Relaxed structures: CaMgO2

The Mg and Ca atoms of CaMgO2 were arranged in different patterns on the sites that they share. All patterns used one cell of 16 atoms with 8 of these sites, and the atoms and the lattice relaxed.

CaMgO2 (Imma), relaxed in PBE (VASP):
{"group": "Imma", "cell": {"a": 6.473, "b": 9.155, "c": 6.476}, "sites": [["Ca", "4a", 0, 0, 0], ["Ca", "4c", 0.25, 0.25, 0.25], ["Mg", "4b", 0, 0, 0.5], ["Mg", "4d", 0.25, 0.25, 0.75], ["O", "4e", 0, 0.25, 0.5156], ["O", "4e", 0, 0.25, 0.9838], ["O", "8g", 0.25, 0.0083, 0.75]]}

CaMgO2 (R-3m), relaxed in PBE (VASP):
{"group": "R-3m", "cell": {"a": 3.22, "c": 15.801}, "sites": [["Ca", "3b", 0, 0, 0.5], ["Mg", "3a", 0, 0, 0], ["O", "6c", 0, 0, 0.258]]}

CaMgO2 (Fd-3m), relaxed in PBE (VASP):
{"group": "Fd-3m", "origin": 2, "cell": {"a": 9.112}, "sites": [["Ca", "16d", 0, 0, 0.5], ["Mg", "16c", 0, 0, 0], ["O", "32e", 0.0079, 0.0079, 0.2421]]}
